Crystal record: AgCuCdSiS4 (I-4)

The starting structure is a calculated one from the Open Quantum Materials Database.

r2SCAN: meta-GGA DFT (our DFT code), gave the structure
HSE06: hybrid DFT (our DFT code), relaxed for itself
PBEsol: plane-wave DFT (our DFT code), relaxed for itself

Computing times, on virtual CPUs of a shared AMD EPYC server
Method | k-points | One run
r2SCAN (our DFT code) | 6×6×6 | 70 s on 1 CPU
PBEsol (our DFT code) | 6×6×6 | 43 s on 1 CPU
mBJ (VASP) | 6×6×6 | not given
HSE06 (our DFT code) | 3×3×3 | 58 s on 1 CPU
Hartree-Fock (our DFT code) | 3×3×3 | 2 min on 1 CPU
One run is the wall time to compute the 8-atom cell from scratch, at fixed geometry with those k-points, plus any analysis of its bands, orbitals and charges, which differs between methods. Semilocal runs correct the energies, forces and stresses of HSE06 (our DFT code) and Hartree-Fock (our DFT code) for a coarse k-mesh, and a single run's time leaves them out.

The formation energy's elemental references include the S8 molecule. The HSE06 k-mesh is coarse, which can put its gap about 0.05 eV off.

Tetragonal, I-4 (No. 82), with a = 5.554 Å, c = 10.662 Å
Si 2c (0, 1/2, 1/4)
S 8g (0.199, 0.264, 0.3709)
Cu 2b (0, 0, 1/2)
Ag 2a (0, 0, 0)
Cd 2d (1/2, 0, 1/4)

Cd has 4 S at 2.57 Å; Cu has 4 S at 2.30 Å; Si has 4 S at 2.14 Å.

At 0 K, r2SCAN finds no imaginary vibration at the zone centre.

Band gap (eV): r2SCAN gives 1.27, HSE06 gives 2.15, PBEsol gives 0.90
Formation energy (eV/atom): r2SCAN gives −0.617, HSE06 gives −0.612, PBEsol gives −0.510
Volume per atom (Å³): r2SCAN gives 20.56, HSE06 gives 20.87, PBEsol gives 20.00
Bulk modulus (GPa): HSE06 gives 67, PBEsol gives 77
Harmonic-mean electron mass (m_e): r2SCAN gives 0.209, HSE06 gives 0.223, PBEsol gives 0.166
Harmonic-mean hole mass (m_e): r2SCAN gives 0.59, HSE06 gives 0.58, PBEsol gives 0.44

In r2SCAN the gap is direct; the valence edge is mainly S p and Cu d; the conduction edge is mainly Cd s and S s. Hartree-Fock typically makes a semiconductor's gap 5.9 eV too wide. Hartree-Fock in our DFT code disagrees on the band gap, giving 8.79 eV. AK13 in the program VASP disagrees on the harmonic-mean hole mass, giving 0.94 m_e.